Relaxed structures: InGaNSb

One point defect at a time was put into InGaNSb: Ga-on-In antisite; Ga interstitial. The perfect cell has 28 atoms. Its lattice was held, and the atoms relaxed.

A neutral Ga interstitial in InGaNSb (R3m), 28-atom cell, relaxed in PBEsol (VASP):
29
Lattice="5.8156 -1.1192 -6.5902 -1.9385 5.596 -6.5902 3.8771 4.4768 6.5902" pbc="T T T"
Ga 3.835 4.659 -12.523
N 4.329 4.861 -10.65
Ga 3.405 4.393 -8.957
Sb 5.406 2.742 -7.536
Sb 4.104 6.626 -7.332
Ga 5.96 4.889 -6.252
Ga 3.055 2.651 -5.988
Ga 2.282 5.21 -5.94
In 5.915 7.169 -4.571
N 5.881 4.969 -4.318
N 3.683 2.309 -4.11
N 2.099 5.636 -4.025
In 5.724 1.482 -3.682
In 0.224 4.546 -3.648
In 7.857 4.435 -3.466
In 1.817 1.277 -3.364
In 3.936 4.43 -3.411
In 1.656 7.781 -3.426
Sb 4.663 8.221 -2.278
Sb 2.183 0.857 -0.583
Sb 3.889 4.508 -0.597
Sb 7.536 4.627 -0.511
Sb 1.955 7.782 -0.488
Ga 1.906 3.268 0.515
Ga 4.243 6.836 0.58
Ga 5.711 3.233 0.855
N 1.906 3.428 2.449
N 3.865 6.793 2.499
N 5.349 3.567 2.743
